Relaxed structures: InLi3Se2

Hydrostatic pressure was applied to InLi3Se2. The atoms and the lattice relaxed at each pressure.

InLi3Se2 (Cmme), unstable to distortion according to a learned potential, relaxed in PBEsol (GPAW):
{"group": "Cmme", "cell": {"a": 7.372, "b": 9.569, "c": 10.003}, "sites": [["In", "4c", 0, 0, 0], ["Li", "4d", 0, 0, 0.5], ["Li", "8n", 0.2035, 0.25, 0.6633], ["Se", "4g", 0, 0.25, 0.4492], ["Se", "4g", 0, 0.25, 0.8522]]}

InLi3Se2 (Cmme), at 0.5 GPa, relaxed in PBEsol (GPAW):
{"group": "Cmme", "cell": {"a": 7.419, "b": 10.297, "c": 7.541}, "sites": [["In", "4c", 0, 0, 0], ["Li", "4d", 0, 0, 0.5], ["Li", "8n", 0.2496, 0.25, 0.2637], ["Se", "4g", 0, 0.25, 0.5002], ["Se", "4g", 0, 0.25, 0.9999]]}

InLi3Se2 (Cmme), at 1 GPa, relaxed in PBEsol (GPAW):
{"group": "Cmme", "cell": {"a": 7.374, "b": 10.264, "c": 7.486}, "sites": [["In", "4c", 0, 0, 0], ["Li", "4d", 0, 0, 0.5], ["Li", "8n", 0.2491, 0.25, 0.2632], ["Se", "4g", 0, 0.25, 0.5005], ["Se", "4g", 0, 0.25, 0.9992]]}

InLi3Se2 (Cmme), at 1.5 GPa, relaxed in PBEsol (GPAW):
{"group": "Cmme", "cell": {"a": 7.327, "b": 10.232, "c": 7.437}, "sites": [["In", "4c", 0, 0, 0], ["Li", "4d", 0, 0, 0.5], ["Li", "8n", 0.2495, 0.25, 0.2627], ["Se", "4g", 0, 0.25, 0.5003], ["Se", "4g", 0, 0.25, 0.9995]]}
